Relaxed structures: Ge2BiSbTe5

Films of Ge2BiSbTe5 with (010) faces were cut to different thicknesses. Each has the bulk's composition, and bare surfaces. Indices refer to the conventional cell of the ordered crystal (Cm). The in-plane lattice was held at the bulk's, and all atoms relaxed.

The (010) surface of Ge2BiSbTe5 (Cm), 6.0 Å film, relaxed in PBEsol (VASP):
18
Lattice="9.5681 -0.0035 0 -0.0656 9.5183 0 0 0 16.0237" pbc="T T F"
Te 0.935 6.825 6.239
Te 8.458 2.727 6.514
Te 4.764 4.755 6.47
Te 6.563 8.605 6.455
Te 2.853 0.891 6.589
Bi 1.745 3.883 6.702
Sb 7.762 5.821 6.652
Ge 3.82 7.409 6.803
Ge 0.068 9.517 6.854
Ge 8.637 2.648 9.221
Ge 4.885 4.756 9.17
Bi 6.496 8.641 9.322
Sb 3.011 1.063 9.371
Te 7.605 5.648 9.435
Te 3.641 7.488 9.51
Te 1.812 3.847 9.569
Te -0.053 9.516 9.554
Te 5.752 2.064 9.785

The (010) surface of Ge2BiSbTe5 (Cm), 9.1 Å film, relaxed in PBEsol (VASP):
27
Lattice="9.5681 -0.0035 0 -0.0656 9.5183 0 0 0 19.0474" pbc="T T F"
Te 0.885 6.837 6.247
Te 2.769 0.86 6.522
Bi 1.733 3.721 6.499
Te 6.536 8.54 6.463
Sb 7.765 5.874 6.569
Te 8.458 2.837 6.704
Te 4.698 4.785 6.666
Ge 3.953 7.384 6.726
Ge 0.119 9.506 6.726
Sb 3.046 1.089 9.524
Te 5.744 2.066 9.524
Ge 8.788 2.706 9.524
Te 1.819 3.936 9.524
Ge 4.856 4.747 9.524
Te 7.571 5.63 9.524
Te 3.582 7.552 9.524
Bi 6.524 8.615 9.524
Te -0.042 9.508 9.524
Te 8.458 2.837 12.343
Ge 3.953 7.384 12.321
Ge 0.119 9.506 12.322
Te 4.698 4.785 12.381
Te 2.769 0.86 12.526
Bi 1.733 3.721 12.548
Sb 7.765 5.874 12.479
Te 6.536 8.54 12.585
Te 0.885 6.837 12.8

The (010) surface of Ge2BiSbTe5 (Cm), 12.1 Å film, relaxed in PBEsol (VASP):
36
Lattice="9.5681 -0.0035 0 -0.0656 9.5183 0 0 0 22.0711" pbc="T T F"
Te 0.913 6.829 6.201
Te 6.548 8.56 6.333
Te 2.811 0.885 6.485
Te 8.473 2.72 6.52
Te 4.749 4.777 6.476
Bi 1.723 3.861 6.587
Sb 7.751 5.834 6.597
Ge 0.135 0.026 6.828
Ge 3.853 7.4 6.776
Ge 4.895 4.776 9.229
Sb 3.027 1.063 9.32
Ge 8.686 2.647 9.292
Bi 6.506 8.641 9.263
Te 7.592 5.65 9.431
Te 1.814 3.84 9.496
Te 3.645 7.51 9.526
Te -0.046 9.513 9.571
Te 5.743 2.056 9.703
Te 0.926 6.817 12.368
Te 8.462 2.749 12.545
Te 4.771 4.752 12.5
Te 2.841 0.893 12.64
Te 6.565 8.598 12.575
Ge 0.144 0.018 12.842
Bi 1.755 3.883 12.808
Sb 7.778 5.821 12.751
Ge 3.87 7.408 12.779
Ge 4.887 4.783 15.243
Ge 8.67 2.639 15.295
Sb 2.999 1.077 15.474
Bi 6.474 8.618 15.484
Te 9.566 0.016 15.595
Te 7.562 5.643 15.586
Te 3.656 7.481 15.551
Te 1.796 3.802 15.738
Te 5.73 2.068 15.87
